Relaxed structures: Ti7CuAl6

One point defect at a time was put into Ti7CuAl6: Al vacancy (site 3 of 3); Ti vacancy (site 2 of 4); O interstitial. The perfect cell has 28 atoms. Its lattice was held, and the atoms relaxed.

A neutral Al vacancy (site 3 of 3) in Ti7CuAl6 (P2/m), 28-atom cell, relaxed in r2SCAN:
27
Lattice="0 -5.6337 0 6.8699 0 0.0077 -2.0324 2.8169 11.3986" pbc="T T T"
Cu 6.836 0 0.007
Cu 6.723 -2.817 0.087
Ti 2.212 -4.223 0.735
Ti 2.212 -1.41 0.735
Al 4.541 -2.817 1.588
Al 4.563 0 1.584
Ti -0.005 -4.218 2.373
Ti -0.005 -1.416 2.373
Al 2.326 -2.817 3.215
Al 2.329 0 3.206
Ti 4.661 -4.228 4.067
Ti 4.661 -1.406 4.067
Al 0.119 -2.817 4.88
Al 0.125 0 4.874
Ti 2.455 -1.405 5.703
Ti 2.455 1.405 5.703
Al 4.781 -2.817 6.565
Al 4.782 0 6.579
Ti 0.238 -1.41 7.366
Ti 0.238 1.41 7.366
Al 2.561 -2.817 8.163
Al 2.559 0 8.167
Ti 4.857 -1.408 9.068
Ti 4.857 1.408 9.068
Al 0.271 -2.817 9.764
Ti 2.542 -1.409 10.586
Ti 2.542 1.409 10.586

A neutral Al vacancy (site 3 of 3) in Ti7CuAl6 (P2/m), 28-atom cell, relaxed in PBEsol:
27
Lattice="0 -5.5921 0 6.8284 0 0.0157 -2.0067 2.7961 11.3368" pbc="T T T"
Cu 6.696 -2.796 0.087
Ti 2.203 -4.188 0.731
Ti 2.203 -1.404 0.731
Al 4.526 -2.796 1.584
Al 4.546 0 1.577
Ti 0.001 -4.187 2.359
Ti 0.001 -1.405 2.359
Al 2.317 -2.796 3.2
Al 2.319 0 3.191
Ti 4.636 -4.197 4.049
Ti 4.636 -1.395 4.049
Al 0.122 -2.796 4.857
Al 0.127 0 4.85
Ti 2.444 -1.394 5.676
Ti 2.444 1.394 5.676
Al 4.758 -2.796 6.536
Al 4.756 0 6.548
Ti 0.241 -1.398 7.333
Ti 0.241 1.398 7.333
Al 2.55 -2.796 8.127
Al 2.542 0 8.134
Ti 4.839 -1.392 9.029
Ti 4.839 1.392 9.029
Al 0.273 -2.796 9.718
Ti 2.539 -1.398 10.534
Ti 2.539 1.398 10.534
Cu 4.792 -2.796 11.349

A neutral Ti vacancy (site 2 of 4) in Ti7CuAl6 (P2/m), 28-atom cell, relaxed in r2SCAN:
27
Lattice="0 -5.6337 0 6.8699 0 0.0077 -2.0324 2.8169 11.3986" pbc="T T T"
Ti 2.276 -4.225 0.838
Ti 2.284 -1.408 0.757
Al 4.637 -2.818 1.596
Al 4.637 0.001 1.596
Ti 0.047 -4.225 2.444
Ti 0.067 -1.408 2.379
Al 2.364 -2.813 3.249
Al 2.364 -0.004 3.249
Ti 4.659 -4.225 4.037
Ti 4.722 -1.408 4.09
Al 0.122 -2.82 4.898
Al 0.122 0.003 4.898
Ti 2.415 -1.408 5.694
Ti 2.433 1.408 5.743
Al 4.751 -2.818 6.542
Al 4.751 0.001 6.542
Ti 0.173 -1.408 7.35
Al 2.47 -2.815 8.152
Al 2.47 -0.002 8.152
Ti 4.796 -1.408 9.029
Ti 4.777 1.408 8.955
Al 0.187 -2.824 9.778
Al 0.187 0.008 9.778
Ti 2.474 -1.408 10.55
Ti 2.565 1.408 10.614
Cu 4.814 -2.809 11.404
Cu 4.814 -0.007 11.404

A neutral Ti vacancy (site 2 of 4) in Ti7CuAl6 (P2/m), 28-atom cell, relaxed in PBEsol:
27
Lattice="0 -5.5921 0 6.8284 0 0.0157 -2.0067 2.7961 11.3368" pbc="T T T"
Ti 2.264 -4.194 0.837
Ti 2.27 -1.398 0.754
Al 4.62 -2.797 1.588
Al 4.62 0.001 1.588
Ti 0.056 -4.194 2.429
Ti 0.073 -1.398 2.366
Al 2.36 -2.791 3.234
Al 2.36 -0.005 3.234
Ti 4.643 -4.194 4.02
Ti 4.707 -1.398 4.08
Al 0.132 -2.803 4.88
Al 0.132 0.007 4.88
Ti 2.412 -1.398 5.666
Ti 2.433 1.398 5.715
Al 4.736 -2.802 6.517
Al 4.736 0.006 6.517
Ti 0.176 -1.398 7.314
Al 2.452 -2.798 8.11
Al 2.452 0.002 8.11
Ti 4.743 1.398 8.915
Ti 4.767 -1.398 8.991
Al 0.184 -2.807 9.726
Al 0.184 0.011 9.726
Ti 2.465 -1.398 10.495
Ti 2.556 1.398 10.558
Cu 4.8 -2.787 11.351
Cu 4.8 -0.009 11.351

A neutral O interstitial in Ti7CuAl6 (P2/m), 28-atom cell, relaxed in r2SCAN:
29
Lattice="0 -5.6337 0 6.8699 0 0.0077 -2.0324 2.8169 11.3986" pbc="T T T"
Cu 6.847 -2.865 0.011
Cu 6.824 -0.049 0.061
Ti 2.233 -4.279 0.864
Ti 2.233 -1.452 0.864
Al 4.461 -2.865 1.43
Al 4.553 -0.049 1.574
Ti 0.004 -4.292 2.427
Ti 0.004 -1.439 2.427
O 5.486 -2.865 2.923
Al 2.242 -2.865 3.287
Al 2.307 -0.049 3.281
Ti 4.61 -4.295 4.108
Ti 4.61 -1.436 4.108
Al 0.07 -0.049 4.915
Al 0.154 -2.865 5.046
Ti 2.428 -1.455 5.78
Ti 2.428 1.357 5.78
Al 4.751 -2.865 6.561
Al 4.742 -0.049 6.582
Ti 0.206 -1.452 7.45
Ti 0.206 1.354 7.45
Al 2.496 -2.865 8.199
Al 2.498 -0.049 8.207
Ti 4.782 -1.459 9.044
Ti 4.782 1.362 9.044
Al 0.167 -2.865 9.866
Al 0.168 -0.049 9.864
Ti 2.494 -1.467 10.589
Ti 2.494 1.37 10.589

A neutral O interstitial in Ti7CuAl6 (P2/m), 28-atom cell, relaxed in PBEsol:
29
Lattice="0 -5.5921 0 6.8284 0 0.0157 -2.0067 2.7961 11.3368" pbc="T T T"
Cu 6.802 -2.844 0.022
Cu 6.792 -0.048 0.063
Ti 2.231 -4.248 0.862
Ti 2.231 -1.44 0.862
Al 4.455 -2.844 1.427
Al 4.545 -0.048 1.573
Ti 0.016 -4.26 2.403
Ti 0.016 -1.429 2.403
O 5.486 -2.844 2.948
Al 2.244 -2.844 3.273
Al 2.297 -0.048 3.269
Ti 4.581 -4.263 4.088
Ti 4.581 -1.425 4.088
Al 0.071 -0.048 4.888
Al 0.152 -2.844 5.014
Ti 2.412 -1.443 5.754
Ti 2.412 1.346 5.754
Al 4.723 -2.844 6.532
Al 4.716 -0.048 6.551
Ti 0.206 -1.44 7.414
Ti 0.206 1.344 7.414
Al 2.482 -2.844 8.159
Al 2.483 -0.048 8.167
Ti 4.755 -1.449 8.999
Ti 4.755 1.352 8.999
Al 0.167 -2.844 9.819
Al 0.168 -0.048 9.818
Ti 2.491 -1.458 10.534
Ti 2.491 1.362 10.534
